RuWCo2 (P2/m)

RuWCo2 was modelled from RuIr (Pmma) by replacing Ir by Co, then making a 4 + 4 superlattice of Ru and W (100) planes ({0001} on the underlying hexagonal axes).

Structure relaxed by PBEsol in the program GPAW. Relaxed separately: the machine-learned potential PET-OMat-S.

Computing times, on virtual CPUs of a shared AMD EPYC server
Method | k-points | One run
PBEsol (GPAW) | 11×7×2 | 77 min on 8 CPUs
PET-OMat-S | n/a | under 1 s on 1 CPU
One run is the wall time to compute the 16-atom cell from scratch, at fixed geometry with those k-points, plus any analysis of its bands, orbitals and charges, which differs between methods.

The density of states is a broadened average over interpolated bands, and can be 20% or more from the value at the Fermi level itself. The spins were started parallel, and another order may lie lower.

data_RuWCo2
_symmetry_space_group_name_H-M 'P2/m'
_symmetry_Int_Tables_number 10
_cell_length_a 4.49
_cell_length_b 2.619
_cell_length_c 16.62
_cell_angle_alpha 90
_cell_angle_beta 90.18
_cell_angle_gamma 90
loop_
_atom_site_label
_atom_site_fract_x
_atom_site_fract_y
_atom_site_fract_z
W1 0.1761 0 0.8073
W2 0.1887 0 0.0627
Ru1 0.1748 0 0.3165
Ru2 0.1747 0 0.5612
Co1 0.3322 0.5 0.1939
Co2 0.6734 0.5 0.0657
Co3 0.6556 0.5 0.3176
Co4 0.3406 0.5 0.4398

Formation energy (eV/atom): PBEsol gives 0.030, PET-OMat-S gives 0.060
Spin moment per atom (μB): PBEsol gives 0.10
Volume per atom (Å³): PBEsol gives 12.21, PET-OMat-S gives 12.61
Bulk modulus (GPa): PET-OMat-S gives 250
Density of states within 0.4 eV of E_F (states/eV per atom): PBEsol gives 1.03

It has no band gap in PBEsol, and the states at the Fermi level are mainly Co d and Ru d.

At 0 K, PET-OMat-S finds no imaginary vibration at the zone centre. In PBEsol it is unstable against its elements.